Relaxed structures: In5GaAs4Sb2

In In5GaAs4Sb2, one As atom in 12 (site 1 of 4) was replaced by Si, Ge or Sn. All runs used one cell of 36 atoms, in which the atoms and the lattice relaxed.

Si substituting for As (site 1 of 4) in In5GaAs4Sb2 (P3m1), 1 in 12, relaxed in r2SCAN (VASP):
{"group": "P31m", "cell": {"a": 7.556, "c": 21.566}, "sites": [["As", "1a", 0, 0, 0.5148], ["As", "2b", "1/3", "2/3", 0.5144], ["As", "2b", "1/3", "2/3", 0.9867], ["As", "3c", 0, 0.3331, 0.678], ["As", "3c", 0, 0.6676, 0.8234], ["Ga", "3c", 0, 0.6662, 0.7098], ["In", "1a", 0, 0, 0.3937], ["In", "1a", 0, 0, 0.8661], ["In", "2b", "1/3", "2/3", 0.3931], ["In", "2b", "1/3", "2/3", 0.8635], ["In", "3c", 0, 0.325, 0.022], ["In", "3c", 0, 0.3335, 0.5556], ["In", "3c", 0, 0.6693, 0.2082], ["Sb", "3c", 0, 0.3361, 0.1552], ["Sb", "3c", 0, 0.6673, 0.3392], ["Si", "1a", 0, 0, 0.9857]]}

Si substituting for As (site 1 of 4) in In5GaAs4Sb2 (P3m1), 1 in 12, relaxed in PBEsol (VASP):
{"group": "P31m", "cell": {"a": 7.525, "c": 21.487}, "sites": [["As", "1a", 0, 0, 0.5149], ["As", "2b", "1/3", "2/3", 0.5144], ["As", "2b", "1/3", "2/3", 0.987], ["As", "3c", 0, 0.3331, 0.6782], ["As", "3c", 0, 0.6677, 0.8236], ["Ga", "3c", 0, 0.6662, 0.7095], ["In", "1a", 0, 0, 0.3936], ["In", "1a", 0, 0, 0.8662], ["In", "2b", "1/3", "2/3", 0.3929], ["In", "2b", "1/3", "2/3", 0.8637], ["In", "3c", 0, 0.3252, 0.0221], ["In", "3c", 0, 0.3335, 0.5556], ["In", "3c", 0, 0.6698, 0.2081], ["Sb", "3c", 0, 0.3364, 0.155], ["Sb", "3c", 0, 0.6674, 0.3389], ["Si", "1a", 0, 0, 0.9859]]}

Ge substituting for As (site 1 of 4) in In5GaAs4Sb2 (P3m1), 1 in 12, relaxed in r2SCAN (VASP):
{"group": "P31m", "cell": {"a": 7.564, "c": 21.577}, "sites": [["As", "1a", 0, 0, 0.5148], ["As", "2b", "1/3", "2/3", 0.5143], ["As", "2b", "1/3", "2/3", 0.9863], ["As", "3c", 0, 0.3329, 0.6777], ["As", "3c", 0, 0.6672, 0.823], ["Ga", "3c", 0, 0.6661, 0.7094], ["Ge", "1a", 0, 0, 0.9859], ["In", "1a", 0, 0, 0.3937], ["In", "1a", 0, 0, 0.8648], ["In", "2b", "1/3", "2/3", 0.393], ["In", "2b", "1/3", "2/3", 0.8631], ["In", "3c", 0, 0.3287, 0.0229], ["In", "3c", 0, 0.3335, 0.5554], ["In", "3c", 0, 0.6694, 0.2086], ["Sb", "3c", 0, 0.3363, 0.156], ["Sb", "3c", 0, 0.6674, 0.3394]]}

Ge substituting for As (site 1 of 4) in In5GaAs4Sb2 (P3m1), 1 in 12, relaxed in PBEsol (VASP):
{"group": "P31m", "cell": {"a": 7.531, "c": 21.53}, "sites": [["As", "1a", 0, 0, 0.5148], ["As", "2b", "1/3", "2/3", 0.5144], ["As", "2b", "1/3", "2/3", 0.9865], ["As", "3c", 0, 0.3328, 0.6779], ["As", "3c", 0, 0.6671, 0.823], ["Ga", "3c", 0, 0.6659, 0.7091], ["Ge", "1a", 0, 0, 0.9856], ["In", "1a", 0, 0, 0.3938], ["In", "1a", 0, 0, 0.8645], ["In", "2b", "1/3", "2/3", 0.3931], ["In", "2b", "1/3", "2/3", 0.8633], ["In", "3c", 0, 0.3288, 0.023], ["In", "3c", 0, 0.3335, 0.5555], ["In", "3c", 0, 0.6698, 0.2088], ["Sb", "3c", 0, 0.3365, 0.1557], ["Sb", "3c", 0, 0.6675, 0.3392]]}

Sn substituting for As (site 1 of 4) in In5GaAs4Sb2 (P3m1), 1 in 12, relaxed in r2SCAN (VASP):
{"group": "P31m", "cell": {"a": 7.599, "c": 21.651}, "sites": [["As", "1a", 0, 0, 0.5148], ["As", "2b", "1/3", "2/3", 0.514], ["As", "2b", "1/3", "2/3", 0.9855], ["As", "3c", 0, 0.3323, 0.6764], ["As", "3c", 0, 0.6654, 0.821], ["Ga", "3c", 0, 0.6649, 0.7075], ["In", "1a", 0, 0, 0.3941], ["In", "1a", 0, 0, 0.8592], ["In", "2b", "1/3", "2/3", 0.3929], ["In", "2b", "1/3", "2/3", 0.8618], ["In", "3c", 0, 0.3335, 0.5544], ["In", "3c", 0, 0.3452, 0.0265], ["In", "3c", 0, 0.6698, 0.2104], ["Sb", "3c", 0, 0.3376, 0.1587], ["Sb", "3c", 0, 0.6681, 0.3406], ["Sn", "1a", 0, 0, 0.9868]]}

Sn substituting for As (site 1 of 4) in In5GaAs4Sb2 (P3m1), 1 in 12, relaxed in PBEsol (VASP):
{"group": "P31m", "cell": {"a": 7.566, "c": 21.593}, "sites": [["As", "1a", 0, 0, 0.5149], ["As", "2b", "1/3", "2/3", 0.5141], ["As", "2b", "1/3", "2/3", 0.9857], ["As", "3c", 0, 0.3319, 0.6769], ["As", "3c", 0, 0.6653, 0.8211], ["Ga", "3c", 0, 0.6646, 0.7074], ["In", "1a", 0, 0, 0.3943], ["In", "1a", 0, 0, 0.8584], ["In", "2b", "1/3", "2/3", 0.393], ["In", "2b", "1/3", "2/3", 0.862], ["In", "3c", 0, 0.3335, 0.5546], ["In", "3c", 0, 0.3448, 0.0265], ["In", "3c", 0, 0.6703, 0.2104], ["Sb", "3c", 0, 0.3377, 0.1584], ["Sb", "3c", 0, 0.6682, 0.3404], ["Sn", "1a", 0, 0, 0.9862]]}
